Computed properties of Sn6MgZnO8 (P1)

Sn6MgZnO8 was modelled from Sn3ZnO4 (Pmm2; itself made from SnO by substitution) by rearranging the Zn and Sn atoms into a pattern of space group P1, then replacing 50% of the Zn by Mg in an ordered pattern.

Structure relaxed by PBEsol in the program VASP. Also run on that structure: the hybrid HSE06 (our DFT code). Relaxed separately: LDA+U (our DFT code; an effective U of 7.5 eV on Zn d (orthogonalised atomic orbitals)).

Computing times, on virtual CPUs of a shared Intel Xeon (Granite Rapids) server
Method | k-points | One run
PBEsol (VASP) | 5×5×4 | not given
LDA+U (our DFT code) | 5×5×4 | 1.7 min on 2 CPUs
r2SCAN (our DFT code) | 5×5×4 | 1.9 min on 4 CPUs
HSE06 (our DFT code) | 3×3×2 | 7.8 min on 2 CPUs
One run is the wall time to compute the 16-atom cell from scratch, at fixed geometry with those k-points, plus any analysis of its bands, orbitals and charges, which differs between methods.

The HSE06 k-mesh misses a band edge, which was reached by a step of 0.40 eV along the PBEsol bands. In PBEsol, the conduction edge lies off the points of symmetry and was only roughly located, which at times puts the electron mass 10% or more off.

The crystal is triclinic (P1). Its primitive cell in extended XYZ format, in Å:
16
Lattice="3.6768 0.0798 -4.6677 -3.715 0.0792 -4.6981 -0.0007 7.901 -0.1343" pbc="T T T"
O -1.788 0.13 -4.836
O 1.732 7.954 -4.957
O 0.061 6.098 -9.303
O -0.112 5.959 -4.603
O -1.86 3.974 -4.854
O 1.825 4.038 -4.706
O -0.014 1.981 -0.106
O -0.006 2.101 -4.618
Mg -0.044 0.198 -9
Sn -0.039 0.125 -3.563
Sn -1.844 5.955 -5.907
Sn 0.003 4.064 -8.293
Sn -0.071 4.017 -3.541
Sn 1.783 2.111 -5.877
Sn -1.806 2.059 -5.926
Zn 1.831 5.973 -5.141

Property | PBEsol | HSE06 | LDA+U
Band gap (eV) | 0.90 | 1.58 | 0.89
Formation energy (eV/atom) | −1.449 | n/a | n/a
Volume per atom (Å³) | 17.09 | n/a | 16.38
Harmonic-mean electron mass (m_e) | 0.462 | n/a | 0.449

In PBEsol the gap is indirect; the valence edge is mainly O p and Sn s. The machine-learned potential MACE-MPA-0 disagrees on the volume per atom, giving 19.12 Å³.

At 0 K, the machine-learned potential MACE-MPA-0 finds no imaginary vibration in a supercell of 64 atoms.